Relaxed structures: Sr2Au3Zn4Al

In Sr2Au3Zn4Al, one Au atom in 9 (5-fold site) was replaced by Ga, Ag or Hg. All runs used one cell of 30 atoms, in which the atoms and the lattice relaxed.

Sr2Au3Zn4Al (C222), relaxed in PBEsol:
{"group": "C222", "cell": {"a": 5.976, "b": 6.012, "c": 11.326}, "sites": [["Al", "2b", 0, 0.5, 0], ["Au", "2a", 0, 0, 0], ["Au", "4k", 0.25, 0.25, 0.3641], ["Sr", "4k", 0.25, 0.25, 0.7495], ["Zn", "2c", 0, 0.5, 0.5], ["Zn", "2d", 0, 0, 0.5], ["Zn", "4k", 0.25, 0.25, 0.1356]]}

Sr2Au3Zn4Al (C222), relaxed in r2SCAN:
{"group": "C222", "cell": {"a": 6.055, "b": 6.121, "c": 11.269}, "sites": [["Al", "2b", 0, 0.5, 0], ["Au", "2a", 0, 0, 0], ["Au", "4k", 0.25, 0.25, 0.3654], ["Sr", "4k", 0.25, 0.25, 0.7506], ["Zn", "2c", 0, 0.5, 0.5], ["Zn", "2d", 0, 0, 0.5], ["Zn", "4k", 0.25, 0.25, 0.1332]]}

Sr2Au3Zn4Al (C222), relaxed in HSE06:
{"group": "C222", "cell": {"a": 6.083, "b": 6.153, "c": 11.454}, "sites": [["Al", "2b", 0, 0.5, 0], ["Au", "2a", 0, 0, 0], ["Au", "4k", 0.25, 0.25, 0.3641], ["Sr", "4k", 0.25, 0.25, 0.7516], ["Zn", "2c", 0, 0.5, 0.5], ["Zn", "2d", 0, 0, 0.5], ["Zn", "4k", 0.25, 0.25, 0.1341]]}

Ga substituting for Au (5-fold site) in Sr2Au3Zn4Al (C222), 1 in 9, relaxed in PBEsol:
30
Lattice="-4.2535 -4.253 0 -4.2491 8.5014 0 0 0 -11.2097" pbc="T T T"
Zn -6.377 4.249 -9.76
Zn -6.358 -0.024 -9.657
Zn -2.146 0.021 -9.657
Sr -4.242 -2.14 -8.351
Sr -4.262 2.137 -8.351
Sr -4.25 6.376 -8.433
Au -6.377 4.249 -7.17
Au -2.099 -0.035 -7.087
Au -2.152 4.285 -7.087
Zn -4.252 -0.002 -5.618
Zn -2.125 2.125 -5.628
Zn -6.44 2.171 -5.568
Zn -8.459 4.186 -5.567
Zn -4.295 4.313 -5.567
Zn -6.314 6.328 -5.568
Au -4.249 -2.137 -4.121
Au -4.255 2.134 -4.121
Ga -4.25 6.376 -4.051
Sr -6.363 -0.014 -2.852
Sr -2.141 0.01 -2.852
Sr -6.377 4.249 -2.788
Zn -4.262 -2.122 -1.542
Zn -4.242 2.119 -1.542
Zn -4.25 6.376 -1.515
Al -2.142 -2.074 -0.018
Au -4.252 -0.002 0
Au -0.046 0.014 -0.014
Al -6.362 2.071 -0.018
Al -2.125 2.125 0
Au -4.204 4.236 -0.014

Ga substituting for Au (5-fold site) in Sr2Au3Zn4Al (C222), 1 in 9, relaxed in r2SCAN (doubtful: the cells may differ in a second way, such as a distortion that only some of them made, so their differences needn't come from the stated change):
30
Lattice="-4.2993 -4.2932 0 -4.4541 8.7412 0 0 0 -11.0219" pbc="T T T"
Zn -6.578 4.422 -9.86
Zn -6.426 0 -9.417
Zn -2.275 0.103 -9.417
Sr -4.428 6.569 -8.435
Sr -4.297 -2.165 -8.146
Sr -4.405 2.268 -8.146
Au -6.578 4.422 -7.179
Au -2.101 -0.059 -6.864
Au -2.302 4.456 -6.864
Zn -4.351 0.052 -5.546
Zn -2.201 2.198 -5.55
Zn -6.697 2.385 -5.456
Zn -8.619 4.3 -5.462
Zn -4.537 4.544 -5.462
Zn -6.459 6.459 -5.456
Au -4.287 -2.162 -4.165
Au -4.415 2.265 -4.165
Ga -4.428 6.569 -3.851
Sr -2.176 0.037 -2.879
Sr -2.227 4.36 -2.879
Sr -6.578 4.422 -2.589
Zn -4.385 -2.04 -1.594
Zn -4.316 2.143 -1.594
Zn -4.428 6.569 -1.221
Al -2.337 -1.919 -0.017
Au -4.351 0.052 -0.003
Au -0.206 0.169 -0.015
Al -6.365 2.022 -0.017
Al -2.201 2.198 0
Au -4.196 4.227 -0.015

Ga substituting for Au (5-fold site) in Sr2Au3Zn4Al (C222), 1 in 9, relaxed in HSE06 (doubtful: the cells may differ in a second way, such as a distortion that only some of them made, so their differences needn't come from the stated change):
30
Lattice="-4.3244 -4.3139 0 -4.5 8.8034 0 0 0 -11.1741" pbc="T T T"
Zn -6.633 4.46 -10.033
Zn -6.455 -0.008 -9.515
Zn -2.311 0.125 -9.515
Sr -4.471 6.617 -8.577
Sr -4.315 -2.182 -8.258
Sr -4.451 2.299 -8.258
Au -6.633 4.46 -7.308
Au -2.108 -0.065 -6.959
Au -2.334 4.496 -6.959
Zn -4.383 0.059 -5.631
Zn -2.221 2.215 -5.634
Zn -6.743 2.415 -5.531
Zn -8.685 4.347 -5.537
Zn -4.58 4.574 -5.537
Zn -6.522 6.506 -5.531
Au -4.318 -2.166 -4.221
Au -4.448 2.283 -4.221
Ga -4.471 6.617 -3.876
Sr -2.183 0.034 -2.924
Sr -2.258 4.397 -2.924
Sr -6.633 4.46 -2.597
Zn -4.426 -2.031 -1.642
Zn -4.34 2.148 -1.642
Zn -4.471 6.617 -1.192
Al -2.388 -1.884 -0.016
Au -4.383 0.059 -0.001
Au -0.247 0.204 -0.015
Al -6.378 2.001 -0.016
Al -2.221 2.215 -0.003
Au -4.195 4.227 -0.015

Ag substituting for Au (5-fold site) in Sr2Au3Zn4Al (C222), 1 in 9, relaxed in PBEsol:
30
Lattice="-4.2552 -4.2543 0 -4.209 8.4623 0 0 0 -11.3352" pbc="T T T"
Au -4.24 -0.015 -11.332
Au -0.01 -0.005 -11.333
Al -2.112 2.112 -11.333
Au -4.214 4.229 -11.333
Zn -6.356 -0.026 -9.791
Zn -2.123 -0.005 -9.791
Zn -6.344 4.216 -9.813
Sr -4.248 -2.135 -8.5
Sr -4.232 2.104 -8.5
Sr -4.217 6.343 -8.495
Au -6.356 -0.028 -7.204
Au -2.124 -0.003 -7.204
Au -6.344 4.216 -7.223
Zn -4.251 -4.246 -5.679
Zn -2.139 -2.132 -5.679
Zn -4.24 -0.015 -5.657
Zn -6.341 2.101 -5.679
Zn -2.112 2.112 -5.656
Zn -4.229 4.215 -5.679
Ag -4.217 6.343 -4.151
Au -4.24 -2.144 -4.121
Au -4.24 2.113 -4.121
Sr -6.348 -0.034 -2.834
Sr -2.132 0.003 -2.834
Sr -6.344 4.216 -2.816
Zn -4.244 -2.139 -1.53
Zn -4.236 2.108 -1.53
Zn -4.217 6.343 -1.545
Al -2.12 -2.116 0
Al -6.36 2.085 0

Ag substituting for Au (5-fold site) in Sr2Au3Zn4Al (C222), 1 in 9, relaxed in r2SCAN (doubtful: the cells may differ in a second way, such as a distortion that only some of them made, so their differences needn't come from the stated change):
30
Lattice="-4.2879 -4.285 0 -4.4292 8.7114 0 0 0 -11.1403" pbc="T T T"
Au -4.335 0.047 -11.137
Au -0.214 0.204 -11.137
Au -4.169 4.176 -11.137
Zn -6.55 4.403 -9.986
Zn -6.399 -0.002 -9.506
Zn -2.271 0.096 -9.506
Sr -4.406 6.545 -8.555
Sr -4.301 -2.148 -8.253
Sr -4.369 2.242 -8.253
Au -6.55 4.403 -7.323
Au -2.102 -0.045 -6.933
Au -2.28 4.424 -6.933
Zn -4.335 0.047 -5.566
Zn -2.191 2.19 -5.566
Zn -6.663 2.387 -5.579
Zn -8.57 4.288 -5.579
Zn -4.53 4.517 -5.579
Zn -6.436 6.418 -5.579
Au -4.235 -2.195 -4.201
Au -4.435 2.289 -4.201
Ag -4.406 6.545 -3.85
Sr -2.157 0.03 -2.888
Sr -2.225 4.349 -2.888
Sr -6.55 4.403 -2.555
Zn -4.378 -2.023 -1.625
Zn -4.292 2.117 -1.625
Zn -4.406 6.545 -1.157
Al -2.364 -1.904 -0.003
Al -6.306 1.998 -0.003
Al -2.191 2.19 0

Ag substituting for Au (5-fold site) in Sr2Au3Zn4Al (C222), 1 in 9, relaxed in HSE06 (doubtful: the cells may differ in a second way, such as a distortion that only some of them made, so their differences needn't come from the stated change):
30
Lattice="-4.301 -4.3 0 -4.5132 8.8123 0 0 0 -11.2561" pbc="T T T"
Au -0.248 0.245 -11.251
Au -4.194 4.197 -11.251
Zn -6.628 4.477 -10.137
Zn -6.435 0.017 -9.577
Zn -2.309 0.124 -9.577
Sr -4.478 6.627 -8.68
Sr -4.321 -2.152 -8.334
Sr -4.423 2.293 -8.334
Au -6.628 4.477 -7.442
Au -2.114 -0.038 -6.996
Au -2.328 4.48 -6.996
Zn -4.372 0.071 -5.621
Zn -2.221 2.221 -5.621
Zn -6.741 2.45 -5.645
Zn -8.656 4.362 -5.644
Zn -4.601 4.591 -5.644
Zn -6.516 6.503 -5.645
Au -4.249 -2.203 -4.258
Au -4.495 2.345 -4.258
Ag -4.478 6.627 -3.837
Sr -2.17 0.039 -2.922
Sr -2.272 4.403 -2.922
Sr -6.628 4.477 -2.537
Zn -4.419 -2.002 -1.676
Zn -4.325 2.144 -1.676
Zn -4.478 6.627 -1.094
Al -2.418 -1.872 -0.002
Au -4.372 0.071 -0.002
Al -6.326 2.013 -0.002
Al -2.221 2.221 -0.003

Hg substituting for Au (5-fold site) in Sr2Au3Zn4Al (C222), 1 in 9, relaxed in PBEsol:
30
Lattice="-4.2678 -4.2705 0 -4.2164 8.4895 0 0 0 -11.3447" pbc="T T T"
Au -4.28 -4.234 -11.336
Al -2.171 -2.116 -11.338
Au -4.251 -0.017 -11.339
Al -6.33 2.082 -11.338
Al -2.117 2.118 -11.335
Au -4.221 4.199 -11.336
Zn -6.373 -0.027 -9.8
Zn -2.128 -0.007 -9.8
Zn -6.359 4.228 -9.829
Sr -4.266 -2.138 -8.507
Sr -4.236 2.104 -8.507
Sr -4.225 6.363 -8.503
Au -6.371 -0.03 -7.217
Au -2.13 -0.004 -7.217
Au -6.359 4.228 -7.244
Zn -4.262 -4.199 -5.713
Zn -2.21 -2.141 -5.72
Zn -4.251 -0.017 -5.667
Zn -6.292 2.107 -5.72
Zn -2.117 2.118 -5.672
Zn -4.24 4.165 -5.713
Au -4.266 -2.138 -4.112
Au -4.236 2.104 -4.112
Hg -4.225 6.363 -4.149
Sr -6.36 -0.04 -2.831
Sr -2.141 0.006 -2.831
Sr -6.359 4.228 -2.799
Zn -4.271 -2.134 -1.538
Zn -4.23 2.1 -1.538
Zn -4.225 6.363 -1.444

Hg substituting for Au (5-fold site) in Sr2Au3Zn4Al (C222), 1 in 9, relaxed in r2SCAN:
30
Lattice="-4.3471 -4.3463 0 -4.2842 8.6298 0 0 0 -11.2627" pbc="T T T"
Au -4.354 -4.291 -11.251
Al -2.23 -2.158 -11.257
Au -4.326 -0.021 -11.255
Al -6.422 2.116 -11.257
Al -2.153 2.152 -11.253
Au -4.298 4.249 -11.251
Zn -6.488 -0.03 -9.762
Zn -2.164 -0.012 -9.762
Zn -6.468 4.294 -9.786
Sr -4.348 -2.174 -8.458
Sr -4.305 2.132 -8.458
Sr -4.295 6.467 -8.464
Au -6.468 4.294 -7.176
Au -2.162 -0.012 -7.149
Au -2.144 4.316 -7.149
Zn -4.338 -4.264 -5.671
Zn -2.261 -2.181 -5.678
Zn -6.391 2.139 -5.678
Zn -4.314 4.222 -5.671
Zn -4.326 -0.021 -5.635
Zn -2.153 2.152 -5.636
Au -4.351 -2.169 -4.098
Au -4.302 2.127 -4.098
Hg -4.295 6.467 -4.137
Sr -6.481 -0.039 -2.797
Sr -2.172 -0.003 -2.797
Sr -6.468 4.294 -2.766
Zn -4.357 -2.166 -1.506
Zn -4.295 2.124 -1.506
Zn -4.295 6.467 -1.367

Hg substituting for Au (5-fold site) in Sr2Au3Zn4Al (C222), 1 in 9, relaxed in HSE06:
30
Lattice="-4.3806 -4.3815 0 -4.2964 8.6789 0 0 0 -11.4245" pbc="T T T"
Au -4.344 -4.326 -11.407
Al -2.248 -2.221 -11.415
Al -6.457 2.165 -11.415
Al -2.162 2.163 -11.42
Au -4.361 4.27 -11.407
Zn -2.163 -0.029 -9.929
Zn -6.501 4.311 -9.858
Zn -2.162 4.355 -9.929
Sr -4.38 -2.192 -8.6
Sr -4.325 2.136 -8.6
Sr -4.31 6.502 -8.582
Au -6.52 -0.051 -7.293
Au -2.185 -0.005 -7.293
Au -6.501 4.311 -7.244
Zn -4.401 -4.296 -5.752
Zn -2.283 -2.169 -5.761
Zn -6.422 2.113 -5.761
Zn -4.304 4.24 -5.752
Zn -4.353 -0.028 -5.718
Zn -2.162 2.163 -5.721
Hg -4.31 6.502 -4.178
Au -4.382 -2.188 -4.142
Au -4.323 2.132 -4.142
Sr -6.516 -0.051 -2.808
Sr -2.189 -0.005 -2.808
Sr -6.501 4.311 -2.816
Zn -4.388 -2.195 -1.533
Zn -4.317 2.139 -1.533
Zn -4.31 6.502 -1.388
Au -4.353 -0.028 -0.004
